Relaxed structures: La12Pd25PtZn8

A second Pt atom was put on Pd sites at different distances from the first, in Pt-doped La6Pd13Zn4. All runs used one cell of 46 atoms, in which the atoms and the lattice relaxed.

La12Pd25PtZn8 (Pm-3m), relaxed in r2SCAN:
{"group": "Pm-3m", "cell": {"a": 9.712}, "sites": [["La", "6e", 0, 0, 0.3032], ["La", "6f", 0.1956, 0.5, 0.5], ["Pd", "1b", 0.5, 0.5, 0.5], ["Pd", "12i", 0, 0.3293, 0.3293], ["Pd", "12j", 0.1714, 0.1714, 0.5], ["Pt", "1a", 0, 0, 0], ["Zn", "8g", 0.2502, 0.2502, 0.2502]]}

La12Pd25PtZn8 (Pm-3m), relaxed in PBEsol:
{"group": "Pm-3m", "cell": {"a": 9.609}, "sites": [["La", "6e", 0, 0, 0.3024], ["La", "6f", 0.1968, 0.5, 0.5], ["Pd", "1b", 0.5, 0.5, 0.5], ["Pd", "12i", 0, 0.3318, 0.3318], ["Pd", "12j", 0.1689, 0.1689, 0.5], ["Pt", "1a", 0, 0, 0], ["Zn", "8g", 0.2501, 0.2501, 0.2501]]}

La6Pd12PtZn4 (Amm2), close pair, relaxed in r2SCAN:
{"group": "Amm2", "cell": {"a": 9.709, "b": 13.742, "c": 13.735}, "sites": [["La", "4c", 0.1947, 0, 0.5008], ["La", "4c", 0.3035, 0, 0], ["La", "4d", 0, 0.1505, 0.8481], ["La", "4d", 0, 0.1513, 0.1517], ["La", "4e", 0.5, 0.152, 0.3479], ["La", "4e", 0.5, 0.1523, 0.6521], ["Pd", "2a", 0, 0, 0.3291], ["Pd", "2b", 0.5, 0, 0.1716], ["Pd", "2b", 0.5, 0, 0.5001], ["Pd", "2b", 0.5, 0, 0.8278], ["Pd", "4d", 0, 0.1724, 0.4992], ["Pd", "4e", 0.5, 0.1713, 0.0001], ["Pd", "8f", 0.1713, 0.1646, 0.6638], ["Pd", "8f", 0.1716, 0.1643, 0.3357], ["Pd", "8f", 0.3289, 0.1646, 0.1646], ["Pd", "8f", 0.3292, 0.1646, 0.8354], ["Pt", "2a", 0, 0, 0.0005], ["Pt", "2a", 0, 0, 0.6735], ["Zn", "4c", 0.2502, 0, 0.2504], ["Zn", "4c", 0.2503, 0, 0.7498], ["Zn", "8f", 0.2503, 0.2499, 0.9998]]}

La6Pd12PtZn4 (Amm2), close pair, relaxed in PBEsol:
{"group": "Amm2", "cell": {"a": 9.61, "b": 13.596, "c": 13.591}, "sites": [["La", "4c", 0.1961, 0, 0.5005], ["La", "4c", 0.3027, 0, 0], ["La", "4d", 0, 0.1504, 0.8484], ["La", "4d", 0, 0.151, 0.1513], ["La", "4e", 0.5, 0.1515, 0.3484], ["La", "4e", 0.5, 0.1518, 0.6516], ["Pd", "2a", 0, 0, 0.3316], ["Pd", "2b", 0.5, 0, 0.1689], ["Pd", "2b", 0.5, 0, 0.5001], ["Pd", "2b", 0.5, 0, 0.8307], ["Pd", "4d", 0, 0.1694, 0.4995], ["Pd", "4e", 0.5, 0.1687, 0.0002], ["Pd", "8f", 0.1688, 0.1657, 0.3344], ["Pd", "8f", 0.169, 0.1657, 0.6652], ["Pd", "8f", 0.3314, 0.1659, 0.1659], ["Pd", "8f", 0.3319, 0.166, 0.8341], ["Pt", "2a", 0, 0, 0.0004], ["Pt", "2a", 0, 0, 0.6706], ["Zn", "4c", 0.2501, 0, 0.2503], ["Zn", "4c", 0.2505, 0, 0.7499], ["Zn", "8f", 0.2502, 0.2498, 0.9999]]}

La6Pd12PtZn4 (Amm2), middle pair, relaxed in r2SCAN:
{"group": "Amm2", "cell": {"a": 9.709, "b": 13.741, "c": 13.735}, "sites": [["La", "4c", 0.1953, 0, 0.5001], ["La", "4c", 0.3041, 0, 0.9992], ["La", "4d", 0, 0.1513, 0.1515], ["La", "4d", 0, 0.1516, 0.8485], ["La", "4e", 0.5, 0.1511, 0.6525], ["La", "4e", 0.5, 0.1519, 0.3477], ["Pd", "2a", 0, 0, 0.329], ["Pd", "2a", 0, 0, 0.6716], ["Pd", "2b", 0.5, 0, 0.1715], ["Pd", "2b", 0.5, 0, 0.4993], ["Pd", "4d", 0, 0.1707, 0.4999], ["Pd", "4e", 0.5, 0.173, 0.0008], ["Pd", "8f", 0.1715, 0.1643, 0.6643], ["Pd", "8f", 0.1718, 0.1643, 0.3358], ["Pd", "8f", 0.329, 0.1646, 0.1646], ["Pd", "8f", 0.3293, 0.1649, 0.836], ["Pt", "2a", 0, 0, 0.9999], ["Pt", "2b", 0.5, 0, 0.8257], ["Zn", "4c", 0.25, 0, 0.7498], ["Zn", "4c", 0.2502, 0, 0.25], ["Zn", "8f", 0.2501, 0.2495, 0.5002]]}

La6Pd12PtZn4 (Amm2), middle pair, relaxed in PBEsol:
{"group": "Amm2", "cell": {"a": 9.61, "b": 13.596, "c": 13.591}, "sites": [["La", "4c", 0.1965, 0, 0.5001], ["La", "4c", 0.3031, 0, 0.9995], ["La", "4d", 0, 0.1511, 0.1512], ["La", "4d", 0, 0.1513, 0.8488], ["La", "4e", 0.5, 0.1507, 0.652], ["La", "4e", 0.5, 0.1514, 0.3483], ["Pd", "2a", 0, 0, 0.3317], ["Pd", "2a", 0, 0, 0.6687], ["Pd", "2b", 0.5, 0, 0.169], ["Pd", "2b", 0.5, 0, 0.4995], ["Pd", "4d", 0, 0.1681, 0.4998], ["Pd", "4e", 0.5, 0.1701, 0.0005], ["Pd", "8f", 0.1688, 0.1656, 0.6656], ["Pd", "8f", 0.1692, 0.1656, 0.3345], ["Pd", "8f", 0.3317, 0.1661, 0.8345], ["Pd", "8f", 0.3318, 0.166, 0.1659], ["Pt", "2a", 0, 0, 0.9999], ["Pt", "2b", 0.5, 0, 0.8287], ["Zn", "4c", 0.2496, 0, 0.7499], ["Zn", "4c", 0.2501, 0, 0.2499], ["Zn", "8f", 0.25, 0.2497, 0.5002]]}

La6Pd12PtZn4 (Im-3m), far pair, relaxed in r2SCAN:
{"group": "Im-3m", "cell": {"a": 9.71}, "sites": [["La", "12e", 0, 0, 0.3029], ["Pd", "24h", 0, 0.3288, 0.3288], ["Pt", "2a", 0, 0, 0], ["Zn", "8c", 0.25, 0.25, 0.25]]}

La6Pd12PtZn4 (Im-3m), far pair, relaxed in PBEsol:
{"group": "Im-3m", "cell": {"a": 9.609}, "sites": [["La", "12e", 0, 0, 0.3023], ["Pd", "24h", 0, 0.3316, 0.3316], ["Pt", "2a", 0, 0, 0], ["Zn", "8c", 0.25, 0.25, 0.25]]}
